Relaxed structures: LiAlCo4Se8

In LiAlCo4Se8, every Co atom was replaced by Mn, Fe or Ni. Each began in the structure of LiAlCo4Se8, and the atoms and the lattice relaxed within its symmetry.

LiAlFe4Se8 (F-43m), held on the lattice of LiAlCo4Se8, spin-polarized, relaxed in PBEsol:
{"group": "F-43m", "cell": {"a": 10.06}, "sites": [["Al", "4a", 0, 0, 0], ["Fe", "16e", 0.1182, 0.1182, 0.6182], ["Li", "4c", 0.25, 0.25, 0.25], ["Se", "16e", 0.1132, 0.1132, 0.3868], ["Se", "16e", 0.1397, 0.1397, 0.8603]]}
